Computed properties of RhAgCd4 (I4/mmm)

This crystal was derived from RhAuPb4 (I422; itself made from RhPb2 by substitution) by replacing Pb by Cd, then replacing Au by Ag.

Method
The geometry is from PBEsol (Quantum ESPRESSO, 50 Ry cutoff) under symmetry constraints. Values from the machine-learned potential MACE-MPA-0 follow a separate relaxation.

Computing times, on virtual CPUs of a shared server
Method | k-points | One run
PBEsol (Quantum ESPRESSO) | 9×9×9 | 96 s on 8 CPUs
r2SCAN (GPAW) | 9×9×9 | not given
MACE-MPA-0 | n/a | under 1 s on 1 CPU
One run is the wall time to compute the 6-atom cell from scratch, at fixed geometry with those k-points, plus any analysis of its bands, orbitals and charges, which differs between methods.

Structure
The crystal is tetragonal (I4/mmm). Its primitive cell in POSCAR format:
RhAgCd4
1.0
-3.3056 3.3056 2.9179
3.3056 -3.3056 2.9179
3.3056 3.3056 -2.9179
Rh Ag Cd
1 1 4
Direct
0 0 0
0.5 0.5 0
0.5 0.5 0.5
0.5 0 0
0 0 0.5
0 0.5 0

Stability
At 0 K, local-orbital PBE in the program CP2K finds no imaginary vibration at the zone centre.

Properties
Property | Method and value
Formation energy (eV/atom) | PBEsol gives −0.074, MACE-MPA-0 gives −0.102
Volume per atom (Å³) | PBEsol gives 21.26, MACE-MPA-0 gives 23.15
Bulk modulus (GPa) | MACE-MPA-0 gives 62
Highest TO phonon at Γ (cm⁻¹) | MACE-MPA-0 gives 184

It has no band gap in PBEsol.